Relaxed structures: ZrHf3O8

Biaxial strain was applied to ZrHf3O8 in the (010) plane. Positive strain is tensile. Indices refer to the conventional cell of the ordered crystal (C222). On the tetragonal axes of the simpler crystal in which Hf and Zr aren't told apart, (010) is of the type {001}. The atoms and the rest of the lattice relaxed, so that the only stress is the imposed one.

ZrHf3O8 (C222), -1% biaxial strain in the (010) plane, relaxed in PBEsol (VASP):
{"group": "C222", "cell": {"a": 5.572, "b": 10.652, "c": 5.572}, "sites": [["Hf", "2a", 0, 0, 0], ["Hf", "4k", 0.25, 0.25, 0.7505], ["O", "4g", 0, 0.2004, 0], ["O", "4h", 0, 0.2979, 0.5], ["O", "8l", 0.2492, 0.0506, 0.7514], ["Zr", "2c", 0, 0.5, 0.5]]}

ZrHf3O8 (C222), +1% biaxial strain in the (010) plane, relaxed in PBEsol (VASP):
{"group": "C222", "cell": {"a": 5.684, "b": 10.382, "c": 5.685}, "sites": [["Hf", "2a", 0, 0, 0], ["Hf", "4k", 0.25, 0.25, 0.7506], ["O", "4g", 0, 0.2039, 0], ["O", "4h", 0, 0.2945, 0.5], ["O", "8l", 0.249, 0.0472, 0.7515], ["Zr", "2c", 0, 0.5, 0.5]]}

ZrHf3O8 (C222), +2% biaxial strain in the (010) plane, relaxed in PBEsol (VASP):
{"group": "C222", "cell": {"a": 5.741, "b": 10.262, "c": 5.741}, "sites": [["Hf", "2a", 0, 0, 0], ["Hf", "4k", 0.25, 0.25, 0.7507], ["O", "4g", 0, 0.2055, 0], ["O", "4h", 0, 0.293, 0.5], ["O", "8l", 0.249, 0.0456, 0.7516], ["Zr", "2c", 0, 0.5, 0.5]]}

ZrHf3O8 (C222), +2% biaxial strain in the (010) plane, other dimensions held, relaxed in PBEsol (VASP):
{"group": "C222", "cell": {"a": 5.741, "b": 10.512, "c": 5.741}, "sites": [["Hf", "2a", 0, 0, 0], ["Hf", "4k", 0.25, 0.25, 0.7506], ["O", "4g", 0, 0.2027, 0], ["O", "4h", 0, 0.2958, 0.5], ["O", "8l", 0.2489, 0.0484, 0.7516], ["Zr", "2c", 0, 0.5, 0.5]]}
